K6B2SbAsP2 (P1)

K6B2SbAsP2 was built from K3BP2 (C2/c) by replacing 25% of the P by As in an ordered pattern, then replacing 33.3% of the P by Sb in an ordered pattern.

Method
We optimised the atoms and lattice with plane-wave r2SCAN in our DFT code. We then ran the hybrid HSE06 (our DFT code) on the result. For comparison we relaxed it with PBEsol (our DFT code).

Computing times, on virtual CPUs of a shared AMD EPYC server
Method | k-points | One run
r2SCAN (our DFT code) | 4×4×3 | 98 s on 1 CPU
PBEsol (our DFT code) | 4×4×3 | 61 s on 1 CPU
mBJ (VASP) | 4×4×3 | not given
TASK (VASP) | 4×4×3 | not given
r2SCANh (our DFT code) | 2×2×2 | 58 s on 1 CPU
HSE06 (our DFT code) | 2×2×2 | 47 s on 1 CPU
One run is the wall time to compute the 12-atom cell from scratch, at fixed geometry with those k-points, plus any analysis of its bands, orbitals and charges, which differs between methods.

Spin-orbit coupling is left out of the properties listed below, though the crystal holds Sb. The formation energy's elemental references include orthorhombic P.

Structure
data_K6B2SbAsP2
_symmetry_space_group_name_H-M 'P1'
_symmetry_Int_Tables_number 1
_cell_length_a 6.61
_cell_length_b 6.715
_cell_length_c 9.201
_cell_angle_alpha 73.76
_cell_angle_beta 75.27
_cell_angle_gamma 86.42
loop_
_atom_site_label
_atom_site_fract_x
_atom_site_fract_y
_atom_site_fract_z
B1 0.7974 0.2322 0.7657
B2 0.2128 0.7793 0.2436
As1 0.3494 0.9092 0.3491
Sb1 0.6489 0.0883 0.6449
P1 0.0919 0.6466 0.1466
P2 0.9141 0.3693 0.8589
K1 0.1416 0.8426 0.7537
K2 0.8598 0.1424 0.2377
K3 0.6471 0.7405 0.0307
K4 0.3529 0.258 0.9824
K5 0.2278 0.3461 0.4778
K6 0.7565 0.6455 0.5089

Stability
At 0 K, r2SCAN finds no imaginary vibration at the zone centre.

Properties
Method | Band gap (eV) | Formation energy (eV/atom) | Volume per atom (Å³) | Mean static permittivity
r2SCAN | 1.83 | −0.481 | 31.60 | 9.2
HSE06 | 2.15 | n/a | n/a | n/a
PBEsol | 1.51 | −0.298 | 30.61 | 10.2

In r2SCAN the gap is indirect; the valence edge is mainly P p, Sb p and As p. TASK in the program VASP disagrees on the band gap, giving 2.83 eV.